Relaxed structures: Sn4S4Se3Te

Superlattices of Sn4S4Se3Te and Ge4S4Se3Te were built with (0001) interfaces. Each has n planes of Sn and then n of Ge, and n was varied. Indices refer to the conventional cell of the ordered crystal (P3m1). Each stands free: its atoms and lattice relaxed, so the two kinds of layer share one in-plane lattice. The two pure crystals are given unstrained, in the same structure.

Sn4S4Se3Te (P3m1), relaxed in PBE+D3(BJ) (GPAW):
{"group": "P3m1", "cell": {"a": 3.766, "c": 23.921}, "sites": [["S", "1b", "1/3", "2/3", 0.3813], ["S", "1b", "1/3", "2/3", 0.8642], ["S", "1c", "2/3", "1/3", 0.5023], ["S", "1c", "2/3", "1/3", 0.7496], ["Se", "1a", 0, 0, 0.6218], ["Se", "1c", "2/3", "1/3", 0.2663], ["Se", "1c", "2/3", "1/3", 0.9925], ["Sn", "1a", 0, 0, 0.4419], ["Sn", "1a", 0, 0, 0.9244], ["Sn", "1b", "1/3", "2/3", 0.199], ["Sn", "1b", "1/3", "2/3", 0.6888], ["Te", "1a", 0, 0, 0.1178]]}

Sn2Ge2S4Se3Te (P3m1), 4 + 4 superlattice, relaxed in PBE+D3(BJ) (GPAW):
{"group": "P3m1", "cell": {"a": 3.645, "c": 47.433}, "sites": [["Ge", "1a", 0, 0, 0.4637], ["Ge", "1a", 0, 0, 0.7143], ["Ge", "1b", "1/3", "2/3", 0.3514], ["Ge", "1b", "1/3", "2/3", 0.5993], ["S", "1b", "1/3", "2/3", 0.196], ["S", "1b", "1/3", "2/3", 0.4357], ["S", "1b", "1/3", "2/3", 0.6861], ["S", "1b", "1/3", "2/3", 0.9282], ["S", "1c", "2/3", "1/3", 0.2588], ["S", "1c", "2/3", "1/3", 0.3799], ["S", "1c", "2/3", "1/3", 0.7424], ["S", "1c", "2/3", "1/3", 0.8691], ["Se", "1a", 0, 0, 0.3201], ["Se", "1a", 0, 0, 0.8029], ["Se", "1c", "2/3", "1/3", 0.1369], ["Se", "1c", "2/3", "1/3", 0.4956], ["Se", "1c", "2/3", "1/3", 0.6302], ["Se", "1c", "2/3", "1/3", 0.9947], ["Sn", "1a", 0, 0, 0.2276], ["Sn", "1a", 0, 0, 0.9595], ["Sn", "1b", "1/3", "2/3", 0.1022], ["Sn", "1b", "1/3", "2/3", 0.8375], ["Te", "1a", 0, 0, 0.059], ["Te", "1a", 0, 0, 0.5591]]}
